Relaxed structures: BaSrCa2Zn2N4

In BaSrCa2Zn2N4, every Ca atom was replaced by Mg, Cd or Pb. Each began in the structure of BaSrCa2Zn2N4, and the atoms and the lattice relaxed within its symmetry.

BaSrCa2Zn2N4 (Amm2), relaxed in r2SCAN:
{"group": "Amm2", "cell": {"a": 5.435, "b": 5.445, "c": 12.625}, "sites": [["Ba", "2a", 0, 0, 0.0022], ["Ca", "2a", 0, 0, 0.322], ["Ca", "2b", 0.5, 0, 0.8235], ["N", "2a", 0, 0, 0.5094], ["N", "2a", 0, 0, 0.7968], ["N", "2b", 0.5, 0, 0.0164], ["N", "2b", 0.5, 0, 0.3051], ["Sr", "2b", 0.5, 0, 0.5009], ["Zn", "2a", 0, 0, 0.6538], ["Zn", "2b", 0.5, 0, 0.161]]}

BaSrMg2Zn2N4 (Amm2), unstable to distortion according to a learned potential, relaxed in PBEsol:
{"group": "Amm2", "cell": {"a": 5.292, "b": 5.289, "c": 12.255}, "sites": [["Ba", "2a", 0, 0, 0.9975], ["Mg", "2a", 0, 0, 0.6666], ["Mg", "2b", 0.5, 0, 0.1655], ["N", "2a", 0, 0, 0.201], ["N", "2a", 0, 0, 0.4962], ["N", "2b", 0.5, 0, 0.6964], ["N", "2b", 0.5, 0, 0.9926], ["Sr", "2b", 0.5, 0, 0.5017], ["Zn", "2a", 0, 0, 0.3477], ["Zn", "2b", 0.5, 0, 0.8437]]}

BaSrCd2Zn2N4 (Amm2), unstable to distortion according to a learned potential, relaxed in PBEsol:
{"group": "Amm2", "cell": {"a": 5.027, "b": 5.058, "c": 13.652}, "sites": [["Ba", "2a", 0, 0, 0.9848], ["Cd", "2a", 0, 0, 0.3171], ["Cd", "2b", 0.5, 0, 0.8009], ["N", "2a", 0, 0, 0.5189], ["N", "2a", 0, 0, 0.7867], ["N", "2b", 0.5, 0, 0.0457], ["N", "2b", 0.5, 0, 0.3124], ["Sr", "2b", 0.5, 0, 0.497], ["Zn", "2a", 0, 0, 0.6518], ["Zn", "2b", 0.5, 0, 0.1759]]}

BaSrPb2Zn2N4 (Amm2), unstable to distortion according to a learned potential, relaxed in PBEsol:
{"group": "Amm2", "cell": {"a": 5.648, "b": 5.649, "c": 12.057}, "sites": [["Ba", "2a", 0, 0, 0.0066], ["N", "2a", 0, 0, 0.5066], ["N", "2a", 0, 0, 0.8064], ["N", "2b", 0.5, 0, 0.0081], ["N", "2b", 0.5, 0, 0.3087], ["Pb", "2a", 0, 0, 0.3192], ["Pb", "2b", 0.5, 0, 0.8192], ["Sr", "2b", 0.5, 0, 0.501], ["Zn", "2a", 0, 0, 0.6567], ["Zn", "2b", 0.5, 0, 0.1587]]}

BaSrPb2Zn2N4 (Amm2), held on the lattice of BaSrCa2Zn2N4, relaxed in r2SCAN:
{"group": "Amm2", "cell": {"a": 5.435, "b": 5.447, "c": 12.623}, "sites": [["Ba", "2a", 0, 0, 0.9999], ["N", "2a", 0, 0, 0.5095], ["N", "2a", 0, 0, 0.7989], ["N", "2b", 0.5, 0, 0.0182], ["N", "2b", 0.5, 0, 0.3085], ["Pb", "2a", 0, 0, 0.3192], ["Pb", "2b", 0.5, 0, 0.8206], ["Sr", "2b", 0.5, 0, 0.4993], ["Zn", "2a", 0, 0, 0.6543], ["Zn", "2b", 0.5, 0, 0.1628]]}

BaSrPb2Zn2N4 (Amm2), held on the lattice of BaSrCa2Zn2N4, relaxed in PBEsol:
{"group": "Amm2", "cell": {"a": 5.377, "b": 5.39, "c": 12.559}, "sites": [["Ba", "2a", 0, 0, 0.9991], ["N", "2a", 0, 0, 0.5095], ["N", "2a", 0, 0, 0.8002], ["N", "2b", 0.5, 0, 0.0181], ["N", "2b", 0.5, 0, 0.3097], ["Pb", "2a", 0, 0, 0.3186], ["Pb", "2b", 0.5, 0, 0.819], ["Sr", "2b", 0.5, 0, 0.4995], ["Zn", "2a", 0, 0, 0.6545], ["Zn", "2b", 0.5, 0, 0.1629]]}
